Crystal record: Ba2CaIn2Sb4 (C2/m)

The starting structure is a calculated one from the Alexandria database (agm004560993).

How was it computed?
We optimised the atoms and lattice with plane-wave r2SCAN in VASP, keeping the symmetry. For comparison we relaxed it with PBEsol (VASP) and the machine-learned potential MACE-MPA-0.

Computing times, on virtual CPUs of a shared Intel Xeon server
Method | k-points | One run
r2SCAN (VASP) | 6×4×6 | not given
r2SCAN (GPAW) | 6×4×6 | 17 min on 8 CPUs
PBEsol (VASP) | 6×4×6 | not given
rMS-RPBEl (VASP) | 6×4×6 | not given
TPSS (VASP) | 6×4×6 | not given
MACE-MPA-0 | n/a | under 1 s on 1 CPU
One run is the wall time to compute the 9-atom cell from scratch, at fixed geometry with those k-points, plus any analysis of its bands, orbitals and charges, which differs between methods.

The density of states is a broadened average over interpolated bands, and can be 20% or more from the value at the Fermi level itself.

Where are the atoms?
The crystal is monoclinic, C2/m (No. 12), with a = 17.132 Å, b = 4.750 Å, c = 8.083 Å, β = 109.2°. Its sites are Ca 2a (0, 0, 0); In 4i (0.3337, 0, 0.010); Sb 4i (0.2101, 0, 0.207), 4i (0.4919, 0, 0.266); Ba 4i (0.1262, 0, 0.567).

What does the calculation predict?
Method | Formation energy (eV/atom) | Volume per atom (Å³) | Bulk modulus (GPa) | Density of states within 0.4 eV of E_F (states/eV per atom)
r2SCAN | −0.901 | 34.50 | n/a | 0.20
PBEsol | −0.737 | 32.46 | n/a | 0.29
MACE-MPA-0 | −0.722 | 34.65 | 28 | n/a

It has no band gap in r2SCAN.

What is known of its stability?
At 0 K, MACE-MPA-0 finds no imaginary vibration in a supercell of 72 atoms.